Relaxed structures: Ca2RhNi3Sb4

One point defect at a time was put into Ca2RhNi3Sb4: Sb-on-Ca antisite; Sb vacancy (site 3 of 3). The perfect cell has 30 atoms. Its lattice was held, and the atoms relaxed.

Ca2RhNi3Sb4 (P-4m2), relaxed in r2SCAN:
{"group": "P-4m2", "cell": {"a": 4.447, "c": 10.162}, "sites": [["Ca", "2g", 0, 0.5, 0.7578], ["Ni", "1a", 0, 0, 0], ["Ni", "2g", 0, 0.5, 0.3769], ["Rh", "1b", 0.5, 0.5, 0], ["Sb", "1c", 0.5, 0.5, 0.5], ["Sb", "1d", 0, 0, 0.5], ["Sb", "2g", 0, 0.5, 0.1319]]}

Ca2RhNi3Sb4 (P-4m2), relaxed in PBEsol:
{"group": "P-4m2", "cell": {"a": 4.415, "c": 10.107}, "sites": [["Ca", "2g", 0, 0.5, 0.7581], ["Ni", "1a", 0, 0, 0], ["Ni", "2g", 0, 0.5, 0.3759], ["Rh", "1b", 0.5, 0.5, 0], ["Sb", "1c", 0.5, 0.5, 0.5], ["Sb", "1d", 0, 0, 0.5], ["Sb", "2g", 0, 0.5, 0.1323]]}

Ca2RhNi3Sb4 (P-4m2), relaxed in r2SCAN+rVV10:
{"group": "P-4m2", "cell": {"a": 4.431, "c": 10.12}, "sites": [["Ca", "2g", 0, 0.5, 0.7574], ["Ni", "1a", 0, 0, 0], ["Ni", "2g", 0, 0.5, 0.3769], ["Rh", "1b", 0.5, 0.5, 0], ["Sb", "1c", 0.5, 0.5, 0.5], ["Sb", "1d", 0, 0, 0.5], ["Sb", "2g", 0, 0.5, 0.1323]]}

A neutral Sb-on-Ca antisite in Ca2RhNi3Sb4 (P-4m2), 30-atom cell, relaxed in r2SCAN:
30
Lattice="-4.4472 -4.4472 0 -8.8943 4.4472 0 0 0 -10.1624" pbc="T T T"
Rh -6.671 -2.224 -10.157
Ni -8.841 0.153 -10.08
Rh -6.797 2.178 -10.116
Rh -10.991 2.269 -10.116
Ni -8.947 4.294 -10.08
Sb -6.581 -0.056 -8.77
Sb -11.118 0 -8.82
Sb -2.314 0.056 -8.77
Sb -8.894 2.224 -8.376
Ca -4.425 -2.266 -7.663
Ca -8.916 -2.182 -7.663
Ni -6.595 -0.065 -6.277
Ni -11.118 0 -6.336
Ni -2.299 0.065 -6.277
Sb -2.231 -2.216 -5.123
Sb -8.883 0.002 -5.128
Sb -0.012 -0.002 -5.128
Sb -6.663 2.216 -5.123
Sb -6.671 -2.224 -4.976
Sb -4.447 0 -4.959
Ni -8.894 2.224 -3.927
Ni -4.418 -2.27 -3.768
Ni -8.923 -2.177 -3.768
Ca -11.118 0 -2.475
Ca -6.656 -0.01 -2.427
Ca -2.238 0.01 -2.427
Sb -8.894 2.224 -1.498
Sb -4.403 -2.275 -1.265
Sb -8.939 -2.172 -1.265
Ni -4.447 0 -0.005

A neutral Sb-on-Ca antisite in Ca2RhNi3Sb4 (P-4m2), 30-atom cell, relaxed in PBEsol:
30
Lattice="-4.415 -4.415 0 -8.8301 4.4151 0 0 0 -10.1068" pbc="T T T"
Rh -6.749 2.152 -10.058
Rh -10.911 2.264 -10.058
Ni -8.766 0.14 -10.033
Ni -8.894 4.275 -10.033
Sb -11.038 0 -8.789
Sb -6.531 -0.058 -8.711
Sb -2.299 0.058 -8.711
Sb -8.83 2.208 -8.281
Ca -8.85 -2.166 -7.627
Ca -4.395 -2.249 -7.627
Ni -11.038 0 -6.333
Ni -6.544 -0.068 -6.248
Ni -2.286 0.068 -6.248
Sb -2.213 -2.202 -5.105
Sb -8.82 0.004 -5.11
Sb -0.01 -0.004 -5.11
Sb -6.617 2.202 -5.105
Sb -6.622 -2.207 -4.936
Sb -4.415 0 -4.918
Ni -8.83 2.208 -3.9
Ni -4.378 -2.261 -3.735
Ni -8.867 -2.154 -3.735
Ca -11.038 0 -2.464
Ca -6.611 -0.01 -2.409
Ca -2.219 0.01 -2.409
Sb -8.83 2.208 -1.49
Sb -4.364 -2.265 -1.257
Sb -8.881 -2.15 -1.257
Rh -6.622 -2.207 0.001
Ni -4.415 0 -0.011

A neutral Sb-on-Ca antisite in Ca2RhNi3Sb4 (P-4m2), 30-atom cell, relaxed in r2SCAN+rVV10:
30
Lattice="-4.4305 -4.4305 0 -8.861 4.4305 0 0 0 -10.1195" pbc="T T T"
Rh -6.646 -2.215 -10.115
Rh -6.77 2.165 -10.072
Rh -10.952 2.265 -10.072
Ni -8.805 0.15 -10.037
Ni -8.917 4.281 -10.037
Sb -11.076 0 -8.786
Sb -6.554 -0.058 -8.727
Sb -2.307 0.058 -8.727
Sb -8.861 2.215 -8.324
Ca -4.409 -2.257 -7.627
Ca -8.882 -2.174 -7.627
Ni -11.076 0 -6.315
Ni -6.568 -0.066 -6.249
Ni -2.293 0.066 -6.249
Sb -2.222 -2.208 -5.105
Sb -8.849 0.003 -5.111
Sb -0.012 -0.003 -5.111
Sb -6.639 2.208 -5.105
Sb -6.646 -2.215 -4.951
Sb -4.43 0 -4.932
Ni -8.861 2.215 -3.911
Ni -4.398 -2.265 -3.751
Ni -8.893 -2.166 -3.751
Ca -11.076 0 -2.471
Ca -6.633 -0.008 -2.421
Ca -2.228 0.008 -2.421
Sb -8.861 2.215 -1.493
Sb -4.385 -2.27 -1.262
Sb -8.907 -2.161 -1.262
Ni -4.43 0 -0.008

A neutral Sb vacancy (site 3 of 3) in Ca2RhNi3Sb4 (P-4m2), 30-atom cell, relaxed in r2SCAN:
29
Lattice="-4.4472 -4.4472 0 -8.8943 4.4472 0 0 0 -10.1624" pbc="T T T"
Rh -6.671 -2.224 -10.149
Ni -4.447 0 -10.124
Sb -11.118 0 -9.023
Sb -2.241 -0.119 -8.906
Sb -6.653 0.119 -8.906
Ca -8.849 -2.206 -7.744
Ca -4.493 -2.241 -7.744
Ca -8.894 2.224 -7.634
Ni -11.118 0 -6.445
Ni -6.691 0.012 -6.366
Ni -2.204 -0.012 -6.366
Sb -13.328 0.004 -5.05
Sb -8.908 -0.004 -5.05
Sb -4.447 0 -5.052
Sb -11.121 2.217 -5.072
Sb -6.668 2.23 -5.072
Sb -6.671 -2.224 -5.041
Ni -4.422 -2.232 -3.752
Ni -8.894 2.224 -3.824
Ni -4.472 2.232 -3.752
Ca -6.745 -0.006 -2.364
Ca -2.149 0.006 -2.364
Ca -11.118 0 -2.312
Sb -4.282 -2.179 -1.21
Sb -4.612 2.179 -1.21
Rh -10.203 2.186 -0.157
Rh -7.586 2.262 -0.157
Ni -4.505 -4.414 -0.041
Ni -8.836 -0.033 -0.041

A neutral Sb vacancy (site 3 of 3) in Ca2RhNi3Sb4 (P-4m2), 30-atom cell, relaxed in PBEsol:
29
Lattice="-4.415 -4.415 0 -8.8301 4.4151 0 0 0 -10.1068" pbc="T T T"
Rh -6.622 -2.207 -10.096
Ni -4.415 0 -10.064
Sb -11.038 0 -8.99
Sb -2.223 -0.133 -8.863
Sb -6.607 0.133 -8.863
Ca -8.776 -2.184 -7.705
Ca -4.469 -2.23 -7.705
Ca -8.83 2.208 -7.616
Ni -11.038 0 -6.425
Ni -6.647 0.019 -6.343
Ni -2.183 -0.019 -6.343
Sb -6.622 -2.207 -5.019
Sb -8.844 0.008 -5.009
Sb -4.415 0 -5.026
Sb -11.031 2.2 -5.029
Sb -6.629 2.216 -5.029
Sb -8.816 4.407 -5.009
Ni -4.394 -2.214 -3.711
Ni -8.83 2.208 -3.69
Ni -4.436 2.215 -3.711
Ca -6.696 -0.028 -2.352
Ca -2.134 0.028 -2.352
Ca -11.038 0 -2.322
Sb -4.204 -2.164 -1.184
Sb -4.626 2.164 -1.184
Rh -10.148 2.166 -0.202
Rh -7.512 2.249 -0.202
Ni -8.764 -0.021 -0.06
Ni -0.066 0.021 -0.06

A neutral Sb vacancy (site 3 of 3) in Ca2RhNi3Sb4 (P-4m2), 30-atom cell, relaxed in r2SCAN+rVV10:
29
Lattice="-4.4305 -4.4305 0 -8.861 4.4305 0 0 0 -10.1195" pbc="T T T"
Rh -6.646 -2.215 -10.108
Ni -4.43 0 -10.077
Sb -11.076 0 -8.988
Sb -2.231 -0.123 -8.868
Sb -6.63 0.123 -8.868
Ca -8.815 -2.195 -7.708
Ca -4.476 -2.236 -7.708
Ca -8.861 2.215 -7.609
Ni -11.076 0 -6.417
Ni -6.672 0.017 -6.34
Ni -2.189 -0.017 -6.34
Sb -6.646 -2.215 -5.024
Sb -13.277 -0.004 -5.018
Sb -8.876 0.004 -5.018
Sb -4.43 0 -5.035
Sb -11.074 2.208 -5.04
Sb -6.648 2.223 -5.04
Ni -4.408 -2.222 -3.733
Ni -8.861 2.215 -3.747
Ni -4.453 2.222 -3.733
Ca -6.715 -0.017 -2.363
Ca -2.146 0.017 -2.363
Ca -11.076 0 -2.319
Sb -4.25 -2.17 -1.201
Sb -4.611 2.17 -1.201
Rh -10.172 2.179 -0.184
Rh -7.55 2.252 -0.184
Ni -8.803 -0.027 -0.052
Ni -0.058 0.027 -0.052
